Relaxed structures: YSc3AlN5

One point defect at a time was put into YSc3AlN5: Y-on-Sc antisite (site 1 of 3); N interstitial. The perfect cell has 30 atoms. Its lattice was held, and the atoms relaxed.

A neutral Y-on-Sc antisite (site 1 of 3) in YSc3AlN5 (Cm), 30-atom cell, relaxed in r2SCAN (VASP):
30
Lattice="5.2927 4.7956 0.0017 -5.2927 4.7956 -0.0017 -3.8471 0 6.8311" pbc="T T T"
N -1.482 1.556 0.706
N -1.482 4.838 0.706
N -1.507 7.993 0.757
Y -2.903 3.197 1.43
Sc 2.418 4.775 1.443
Sc -2.874 6.415 1.442
N 0.998 3.197 2.177
N -4.34 4.844 2.203
N 0.952 6.346 2.205
Sc -0.469 1.599 2.79
Sc -0.469 4.795 2.79
Sc -0.519 7.993 2.802
N -1.983 3.197 3.511
N 3.282 4.803 3.454
N -2.011 6.387 3.452
Al -3.388 1.571 4.052
Al -3.388 4.823 4.052
Al -3.366 7.993 4.06
N -4.745 3.197 4.682
N 0.551 4.798 4.689
N -4.742 6.392 4.687
Sc -0.975 3.197 5.412
Sc -6.264 4.808 5.395
Sc -0.971 6.381 5.396
N -2.329 1.594 6.047
N -2.329 4.8 6.047
N -2.36 7.993 5.958
Y -3.816 3.197 6.787
Y 1.456 4.799 6.794
Y -3.837 6.391 6.793

A neutral Y-on-Sc antisite (site 1 of 3) in YSc3AlN5 (Cm), 30-atom cell, relaxed in PBEsol (VASP):
30
Lattice="5.257 4.7655 0.0047 -5.257 4.7655 -0.0047 -3.8172 0 6.7807" pbc="T T T"
N -1.472 1.547 0.701
N -1.472 4.807 0.701
N -1.497 7.942 0.75
Y -2.889 3.177 1.415
Sc 2.395 4.745 1.425
Sc -2.862 6.374 1.421
N 0.986 3.177 2.153
N -4.316 4.815 2.176
N 0.941 6.304 2.181
Sc -0.476 1.589 2.765
Sc -0.476 4.765 2.765
Sc -0.526 7.942 2.774
N 3.268 4.772 3.428
N -1.989 6.347 3.423
N -1.963 3.177 3.484
Al -3.359 1.564 4.026
Al -3.359 4.79 4.026
Al -3.341 7.942 4.029
N -4.715 3.177 4.649
N 0.541 4.766 4.661
N -4.716 6.353 4.656
Sc -0.951 3.177 5.377
Sc -6.206 4.778 5.355
Sc -0.949 6.342 5.36
N -2.332 7.942 5.924
N -2.302 1.585 6.014
N -2.302 4.769 6.014
Y -3.784 3.177 6.743
Y -3.802 6.352 6.746
Y 1.455 4.767 6.751

A neutral N interstitial in YSc3AlN5 (Cm), 30-atom cell, spin-polarized, relaxed in r2SCAN (VASP):
31
Lattice="5.2927 4.7956 0.0017 -5.2927 4.7956 -0.0017 -3.8471 0 6.8311" pbc="T T T"
N -1.528 1.607 0.73
N -1.528 4.815 0.73
N -1.49 8.007 0.779
Sc -2.915 3.211 1.442
Sc 2.377 4.79 1.371
Sc -2.916 6.427 1.37
N 0.958 3.211 2.101
N -4.322 4.841 2.125
N 0.971 6.376 2.127
Sc -0.532 1.629 2.742
Sc -0.533 4.793 2.743
Sc -0.575 8.006 2.79
N -1.958 3.209 3.4
N 3.224 4.793 3.447
N -2.069 6.424 3.445
Al -3.404 1.349 3.898
Al -3.408 5.077 3.901
Al -3.517 8.007 3.97
N -4.664 2.539 4.609
N -4.666 3.881 4.609
N 0.563 4.696 4.629
N -4.728 6.519 4.627
Sc -1.021 3.211 5.343
Sc -6.385 4.868 5.453
Sc -1.092 6.35 5.454
N -2.299 1.628 6.141
N -2.3 4.794 6.14
N -2.295 8.007 6.099
Y -3.868 3.211 6.783
Y 1.411 4.807 6.789
Y -3.882 6.411 6.789

A neutral N interstitial in YSc3AlN5 (Cm), 30-atom cell, spin-polarized, relaxed in PBEsol (VASP) (doubtful):
31
Lattice="5.257 4.7655 0.0047 -5.257 4.7655 -0.0047 -3.8172 0 6.7807" pbc="T T T"
N -1.537 1.597 0.731
N -1.537 4.785 0.731
N -1.494 7.956 0.755
Sc -2.909 3.191 1.418
Sc 2.351 4.764 1.366
Sc -2.906 6.383 1.361
N 0.953 3.191 2.097
N -4.3 4.806 2.088
N 0.957 6.341 2.092
Sc -0.517 1.613 2.727
Sc -0.517 4.769 2.727
Sc -0.568 7.956 2.743
N -1.972 3.191 3.377
N 3.23 4.758 3.413
N -2.027 6.389 3.408
Al -3.326 1.385 3.874
Al -3.326 4.996 3.875
Al -3.465 7.956 3.978
N -4.612 2.525 4.604
N -4.613 3.855 4.604
N 0.541 4.677 4.606
N -4.716 6.47 4.601
Sc -1.003 3.191 5.318
Sc -6.329 4.842 5.41
Sc -1.072 6.305 5.415
N -2.299 7.956 6.017
N -2.299 1.624 6.072
N -2.299 4.757 6.072
Y 1.397 4.784 6.737
Y -3.86 6.364 6.733
Y -3.857 3.191 6.766
